Relaxed structures: MgGaAlO4

One point defect at a time was put into MgGaAlO4: O vacancy (site 3 of 6); Al vacancy (6-fold site); Mg-on-Ga antisite. The perfect cell has 28 atoms. Its lattice was held, and the atoms relaxed.

MgGaAlO4 (Cm), relaxed in r2SCAN:
{"group": "Cm", "cell": {"a": 10.026, "b": 5.802, "c": 5.802, "beta": 125.33}, "sites": [["Al", "2a", 0.0033, 0, 0.4964], ["Al", "2a", 0.1212, 0.5, 0.8613], ["Ga", "4b", 0.2467, 0.2447, 0.4969], ["Mg", "2a", 0.001, 0, 0.0034], ["Mg", "2a", 0.3786, 0, 0.1355], ["O", "2a", 0.2367, 0, 0.7241], ["O", "2a", 0.2454, 0, 0.2733], ["O", "2a", 0.2502, 0.5, 0.7355], ["O", "2a", 0.2567, 0.5, 0.2577], ["O", "4b", 0.0112, 0.2269, 0.2765], ["O", "4b", 0.4955, 0.2605, 0.733]]}

A neutral O vacancy (site 3 of 6) in MgGaAlO4 (Cm), 28-atom cell, relaxed in r2SCAN:
27
Lattice="-3.3485 0 4.7376 0 5.8021 0 -6.6772 0 -4.7237" pbc="T T T"
Mg -6.641 5.725 -4.687
O -7.492 1.295 -3.412
O -7.498 4.498 -3.361
O -5.138 5.792 -3.394
Ga -5.821 1.546 -2.503
Ga -6.032 4.738 -1.971
O -4.143 1.518 -1.282
O -6.613 2.856 -1.264
O -4.139 4.282 -1.257
Al -3.334 0.001 -0.684
Al -8.323 2.864 -0.669
Mg -4.988 2.867 0.004
Mg -6.705 5.786 0.618
Mg -1.662 2.914 0.652
O -8.243 2.828 1.141
O -3.32 5.792 1.194
O -5.815 1.557 1.3
O -3.46 2.874 1.311
O -5.815 4.208 1.292
Al -1.746 5.798 2.241
Al -6.679 2.911 2.304
Ga -4.234 1.468 2.37
Ga -4.22 4.292 2.357
O -5.07 2.889 3.433
O -2.469 1.328 3.454
O -2.495 4.387 3.456
O -4.951 5.783 3.493

A neutral O vacancy (site 3 of 6) in MgGaAlO4 (Cm), 28-atom cell, relaxed in PBEsol:
27
Lattice="-3.358 0 4.7489 0 5.8171 0 -6.693 0 -4.7329" pbc="T T T"
Mg -6.657 5.74 -4.695
O -7.511 1.296 -3.416
O -7.515 4.509 -3.366
O -5.148 5.806 -3.399
Ga -5.833 1.55 -2.508
Ga -6.043 4.743 -1.979
O -4.155 1.524 -1.284
O -6.626 2.861 -1.264
O -4.147 4.288 -1.258
Al -3.344 0 -0.689
Al -8.343 2.871 -0.671
Mg -5.001 2.875 0.006
Mg -6.721 5.803 0.609
Mg -1.665 2.92 0.657
O -8.267 2.842 1.148
O -3.33 5.807 1.197
O -5.834 1.563 1.303
O -3.469 2.881 1.317
O -5.832 4.221 1.293
Al -6.697 2.92 2.31
Al -1.751 5.811 2.252
Ga -4.247 1.472 2.376
Ga -4.234 4.305 2.361
O -5.086 2.898 3.443
O -2.475 1.329 3.466
O -2.499 4.402 3.465
O -4.962 5.798 3.504

A neutral Al vacancy (6-fold site) in MgGaAlO4 (Cm), 28-atom cell, spin-polarized, relaxed in r2SCAN:
27
Lattice="-3.3485 0 4.7376 0 5.8021 0 -6.6772 0 -4.7237" pbc="T T T"
O -7.341 1.44 -3.563
O -7.341 4.362 -3.563
O -5.127 0 -3.426
O -4.94 2.901 -3.433
Ga -5.858 1.405 -2.322
Ga -5.858 4.397 -2.322
O -6.601 0 -1.258
O -4.156 1.525 -1.257
O -4.156 4.277 -1.257
O -6.659 2.901 -1.231
Al -3.351 0 -0.652
Al -8.334 2.901 -0.541
Mg -9.987 0 -0.019
Mg -5.016 2.901 0.027
Mg -1.749 2.901 0.544
Mg -6.666 0 0.681
O -3.494 0 1.141
O -5.833 1.599 1.313
O -3.462 2.901 1.291
O -5.833 4.203 1.313
Ga -4.151 1.439 2.316
Ga -4.151 4.363 2.316
Al -6.644 2.901 2.351
O -5.085 2.901 3.376
O -4.982 0 3.488
O -2.65 1.541 3.636
O -2.65 4.261 3.636

A neutral Al vacancy (6-fold site) in MgGaAlO4 (Cm), 28-atom cell, spin-polarized, relaxed in PBEsol:
27
Lattice="-3.358 0 4.7489 0 5.8171 0 -6.693 0 -4.7329" pbc="T T T"
O -7.335 1.447 -3.586
O -7.335 4.37 -3.586
O -5.119 0 -3.436
O -4.931 2.909 -3.438
Ga -5.892 1.411 -2.342
Ga -5.892 4.406 -2.342
O -6.588 0 -1.259
O -4.168 1.535 -1.261
O -4.168 4.282 -1.261
O -6.688 2.909 -1.225
Al -3.375 0 -0.659
Al -8.373 2.909 -0.534
Mg -10.019 0 -0.005
Mg -5.025 2.909 0.021
Mg -1.724 2.909 0.556
Mg -6.669 0 0.676
O -3.531 0 1.145
O -5.845 1.608 1.316
O -3.462 2.909 1.3
O -5.845 4.209 1.316
Ga -4.161 1.448 2.336
Ga -4.161 4.369 2.336
Al -6.669 2.909 2.364
O -5.109 2.909 3.385
O -5.008 0 3.493
O -2.672 1.535 3.655
O -2.672 4.282 3.655

A neutral Mg-on-Ga antisite in MgGaAlO4 (Cm), 28-atom cell, spin-polarized, relaxed in r2SCAN:
28
Lattice="-3.3485 0 4.7376 0 5.8021 0 -6.6772 0 -4.7237" pbc="T T T"
O -5.126 0.061 -3.472
O -7.505 1.308 -3.428
O -7.566 4.507 -3.426
Ga -5.867 1.421 -2.359
Mg -5.83 4.369 -2.352
Al -8.31 0.011 -2.342
O -6.762 0.036 -1.302
O -4.153 1.503 -1.247
O -6.654 2.86 -1.237
O -4.102 4.279 -1.23
Al -8.337 2.874 -0.626
Al -3.326 5.788 -0.643
Mg -10.008 0.002 0.026
Mg -5.015 2.909 0.009
Mg -6.679 0.015 0.633
Mg -1.694 2.894 0.618
O -3.314 0.006 1.239
O -8.292 2.872 1.218
O -5.818 1.59 1.324
O -3.472 2.901 1.296
O -5.824 4.224 1.31
Ga -4.2 1.48 2.357
Al -6.653 2.913 2.363
Ga -4.199 4.323 2.355
O -5.053 2.898 3.422
O -2.519 1.388 3.461
O -2.499 4.397 3.483
O -4.958 5.797 3.498

A neutral Mg-on-Ga antisite in MgGaAlO4 (Cm), 28-atom cell, spin-polarized, relaxed in PBEsol:
28
Lattice="-3.358 0 4.7489 0 5.8171 0 -6.693 0 -4.7329" pbc="T T T"
Mg -6.687 5.815 -4.718
O -5.141 0.059 -3.471
O -7.525 1.322 -3.433
O -7.572 4.527 -3.44
Al -8.33 0.003 -2.36
Ga -5.889 1.428 -2.365
Mg -5.859 4.37 -2.36
O -6.783 0.036 -1.3
O -4.161 1.507 -1.25
O -6.663 2.863 -1.226
O -4.114 4.287 -1.234
Al -8.355 2.877 -0.627
Al -3.333 5.801 -0.647
Mg -5.028 2.914 0.009
Mg -6.697 0.017 0.64
Mg -1.686 2.917 0.627
O -3.322 0.006 1.24
O -8.308 2.877 1.225
O -5.83 1.595 1.329
O -3.478 2.911 1.299
O -5.841 4.234 1.314
Ga -4.209 1.484 2.366
Al -6.674 2.918 2.369
Ga -4.21 4.335 2.364
O -5.068 2.907 3.432
O -2.527 1.386 3.47
O -2.504 4.408 3.491
O -4.971 5.815 3.498
